Relaxed structures: WSnS3Se

In WSnS3Se, every W atom was replaced by Ti, Zr or Nb. Each began in the structure of WSnS3Se, and the atoms and the lattice relaxed within its symmetry.

TiSnS3Se (P3m1), unstable to distortion according to a learned potential, relaxed in PBE+D3(BJ):
{"group": "P3m1", "cell": {"a": 3.501, "c": 11.726}, "sites": [["S", "1b", "1/3", "2/3", 0.1245], ["S", "1c", "2/3", "1/3", 0.6117], ["S", "1c", "2/3", "1/3", 0.8896], ["Se", "1b", "1/3", "2/3", 0.3823], ["Sn", "1b", "1/3", "2/3", 0.751], ["Ti", "1c", "2/3", "1/3", 0.2409]]}

ZrSnS3Se (P3m1), unstable to distortion according to a learned potential, relaxed in PBE+D3(BJ):
{"group": "P3m1", "cell": {"a": 3.595, "c": 12.103}, "sites": [["S", "1b", "1/3", "2/3", 0.1175], ["S", "1c", "2/3", "1/3", 0.6183], ["S", "1c", "2/3", "1/3", 0.885], ["Se", "1b", "1/3", "2/3", 0.3861], ["Sn", "1b", "1/3", "2/3", 0.7518], ["Zr", "1c", "2/3", "1/3", 0.2413]]}

NbSnS3Se (P3m1), unstable to distortion according to a learned potential, relaxed in PBE+D3(BJ):
{"group": "P3m1", "cell": {"a": 3.479, "c": 11.904}, "sites": [["Nb", "1c", "2/3", "1/3", 0.2402], ["S", "1b", "1/3", "2/3", 0.1174], ["S", "1c", "2/3", "1/3", 0.6161], ["S", "1c", "2/3", "1/3", 0.8903], ["Se", "1b", "1/3", "2/3", 0.3828], ["Sn", "1b", "1/3", "2/3", 0.7533]]}

ZrSnS3Se (P3m1), held on the lattice of WSnS3Se, relaxed in PBE+D3(BJ):
{"group": "P3m1", "cell": {"a": 3.399, "c": 12.096}, "sites": [["S", "1b", "1/3", "2/3", 0.1118], ["S", "1c", "2/3", "1/3", 0.6165], ["S", "1c", "2/3", "1/3", 0.8876], ["Se", "1b", "1/3", "2/3", 0.3904], ["Sn", "1b", "1/3", "2/3", 0.7522], ["Zr", "1c", "2/3", "1/3", 0.2415]]}
